Crystal record: WNi3In2 (P4/mmm)

WNi3In2 was modelled from WNi3Zn2 (P4/mmm) by replacing Zn by Mg, then replacing Mg by In.

How was it computed?
We optimised the atoms and lattice with plane-wave r2SCAN in our DFT code, keeping the symmetry. For comparison we relaxed it with the hybrid HSE06 (our DFT code), PBEsol (our DFT code) and the machine-learned potential SevenNet-0.

Computing times, on virtual CPUs of a shared AMD EPYC server
Method | k-points | One run
r2SCAN (our DFT code) | 13×13×3 | 37 s on 1 CPU
r2SCAN (VASP) | 13×13×3 | not given
PBEsol (our DFT code) | 13×13×3 | 21 s on 1 CPU
TPSS (VASP) | 13×13×3 | not given
MS0 (VASP) | 13×13×3 | not given
HSE06 (our DFT code) | 11×11×3 | 37 s on 4 CPUs
SevenNet-0 | n/a | under 1 s on 1 CPU
PBEsol+DMFT (w2dynamics) | 16×16×4 | not given
One run is the wall time to compute the 6-atom cell from scratch, at fixed geometry with those k-points, plus any analysis of its bands, orbitals and charges, which differs between methods. DMFT's k-points and times are for primitive cells, which can have fewer atoms, and one run covers its bands and all the iterations of its loop.

The properties listed below are for a state with no moment on Ni. HSE06 tends to make a metal's bands too wide and its moments too large, so a GGA is often nearer to measurement. The density of states is a broadened average over interpolated bands, and can be 20% or more from the value at the Fermi level itself.

Where are the atoms?
The crystal is tetragonal (P4/mmm). Its primitive cell in POSCAR format:
WNi3In2
1.0
2.8945 0 0
0 2.8945 0
0 0 10.2819
Ni In W
3 2 1
Direct
0.5 0.5 0.5
0.5 0.5 0.1569
0.5 0.5 0.8431
0 0 0.3296
0 0 0.6704
0 0 0

What does the calculation predict?
Property | r2SCAN | HSE06 | PBEsol | SevenNet-0
Formation energy (eV/atom) | 0.031 | 0.030 | −0.009 | −0.036
Volume per atom (Å³) | 14.36 | 14.33 | 14.18 | 15.11
Bulk modulus (GPa) | n/a | 167 | 173 | n/a
Density of states at E_F (states/eV per atom) | 0.66 | 0.45 | 0.68 | n/a
Shear modulus (GPa) | n/a | 61 | 58 | n/a
Debye temperature from elasticity (K) | n/a | 318 | 311 | n/a
Highest phonon at Γ (cm⁻¹) | 216 | 216 | 224 | 195

It has no band gap in r2SCAN. It has none in HSE06 either. Dynamical mean-field theory (PBEsol+DMFT in w2dynamics; U = 8.5 eV and J = 0.93 eV on Ni d) describes the paramagnet at 600 K. Such results depend on U and J. The paramagnet is a Fermi liquid. It has a mass enhancement of 1.2 and no large unscreened d moment.

What is known of its stability?
At 0 K, r2SCAN finds no imaginary vibration at the zone centre, though SevenNet-0 finds almost no stiffness against one strain. In r2SCAN it is unstable against its elements.